Relaxed structures: SiC

In SiC, one Si atom in 16 (site 2 of 2) was replaced by P or In. All runs used one cell of 32 atoms, in which the atoms and the lattice relaxed.

P substituting for Si (site 2 of 2) in SiC (P63mc), 1 in 16, relaxed in PBE (VASP):
{"group": "P3m1", "cell": {"a": 6.186, "c": 10.083}, "sites": [["C", "1a", 0, 0, 0.0004], ["C", "1a", 0, 0, 0.5062], ["C", "1b", "1/3", "2/3", 0.7498], ["C", "1c", "2/3", "1/3", 0.2497], ["C", "3d", 0.1662, 0.3323, 0.2507], ["C", "3d", 0.3261, 0.1631, 0.7478], ["C", "3d", 0.5, 0, 0.9996], ["C", "3d", 0.5002, 0.0003, 0.4999], ["P", "1a", 0, 0, 0.6871], ["Si", "1a", 0, 0, 0.1885], ["Si", "1b", "1/3", "2/3", 0.938], ["Si", "1c", "2/3", "1/3", 0.4377], ["Si", "3d", 0.0037, 0.5018, 0.6859], ["Si", "3d", 0.1675, 0.335, 0.439], ["Si", "3d", 0.3327, 0.1663, 0.9389], ["Si", "3d", 0.5002, 0.0004, 0.1885]]}

In substituting for Si (site 2 of 2) in SiC (P63mc), 1 in 16, relaxed in PBE (VASP):
{"group": "P3m1", "cell": {"a": 6.239, "c": 10.281}, "sites": [["C", "1a", 0, 0, 0.0003], ["C", "1a", 0, 0, 0.4752], ["C", "1b", "1/3", "2/3", 0.7518], ["C", "1c", "2/3", "1/3", 0.2503], ["C", "3d", 0.0004, 0.5002, 0.5005], ["C", "3d", 0.0011, 0.5005, 0.0036], ["C", "3d", 0.1683, 0.3367, 0.2474], ["C", "3d", 0.3663, 0.1831, 0.7596], ["In", "1a", 0, 0, 0.6811], ["Si", "1a", 0, 0, 0.1887], ["Si", "1b", "1/3", "2/3", 0.9403], ["Si", "1c", "2/3", "1/3", 0.4378], ["Si", "3d", 0.0003, 0.5001, 0.6879], ["Si", "3d", 0.001, 0.5005, 0.1877], ["Si", "3d", 0.1675, 0.3349, 0.4328], ["Si", "3d", 0.3383, 0.1691, 0.9415]]}
